Crystal record: LaYMn2Os2P4 (C222)

This crystal was derived from LaMnRuP2 (I-4m2) by replacing 50% of the La by Y in an ordered pattern, then replacing Ru by Os.

How was it computed?
We optimised the atoms and lattice with plane-wave r2SCAN in our DFT code, keeping the symmetry. For comparison we relaxed it with the hybrid HSE06 (our DFT code) and PBEsol (our DFT code).

Computing times, on virtual CPUs of a shared AMD EPYC server
Method | k-points | One run
r2SCAN (our DFT code) | 7×6×7 | 92 s on 1 CPU
r2SCAN (VASP) | 7×6×7 | not given
PBEsol (our DFT code) | 7×6×7 | 62 s on 1 CPU
SCAN (VASP) | 7×6×7 | not given
HSE06 (our DFT code) | 7×6×7 | 65 s on 8 CPUs
HSE03 (our DFT code) | 7×6×7 | 60 s on 8 CPUs
PBEsol+DMFT (w2dynamics) | 8×6×8 | not given
One run is the wall time to compute the 10-atom cell from scratch, at fixed geometry with those k-points, plus any analysis of its bands, orbitals and charges, which differs between methods. DMFT's k-points and times are for primitive cells, which can have fewer atoms, and one run covers its bands and all the iterations of its loop.

The properties listed below are for a state with no moment on Mn. The formation energy's elemental references include antiferromagnetic fcc Mn and orthorhombic P. HSE06 tends to make a metal's bands too wide and its moments too large, so a GGA is often nearer to measurement. The density of states is a broadened average over interpolated bands, and can be 20% or more from the value at the Fermi level itself.

Where are the atoms?
data_LaYMn2Os2P4
_symmetry_space_group_name_H-M 'C222'
_symmetry_Int_Tables_number 21
_cell_length_a 5.682
_cell_length_b 9.87
_cell_length_c 5.689
_cell_angle_alpha 90
_cell_angle_beta 90
_cell_angle_gamma 90
loop_
_atom_site_label
_atom_site_fract_x
_atom_site_fract_y
_atom_site_fract_z
P1 0 0.1412 0.5
P2 0 0.3625 0
Mn1 0.25 0.25 0.2473
Os1 0.25 0.75 0.2462
Y1 0 0 0
La1 0 0.5 0.5

What does the calculation predict?
Property | r2SCAN | HSE06 | PBEsol
Formation energy (eV/atom) | −0.829 | −0.588 | −0.905
Volume per atom (Å³) | 15.95 | 15.65 | 15.45
Bulk modulus (GPa) | n/a | 141 | 149
Density of states at E_F (states/eV per atom) | 0.52 | 0.34 | 0.58
Shear modulus (GPa) | n/a | 103 | 95
Debye temperature from elasticity (K) | n/a | 446 | 430

It has no band gap in r2SCAN. It has none in HSE06 or HSE03 either. The machine-learned potential MACE-MPA-0 disagrees on the shear modulus, giving 55 GPa. Dynamical mean-field theory (PBEsol+DMFT in w2dynamics; U = 6 eV and J = 0.76 eV on Mn d; a static U of 2 eV on P p; no 4f states) describes the paramagnet at 600 K. Such results depend on U and J, and some true Mott insulators stay metals. The paramagnet is a Fermi liquid. It has a mass enhancement of 1.3 and no large unscreened d moment.

What is known of its stability?
At 0 K, r2SCAN finds no imaginary vibration at the zone centre.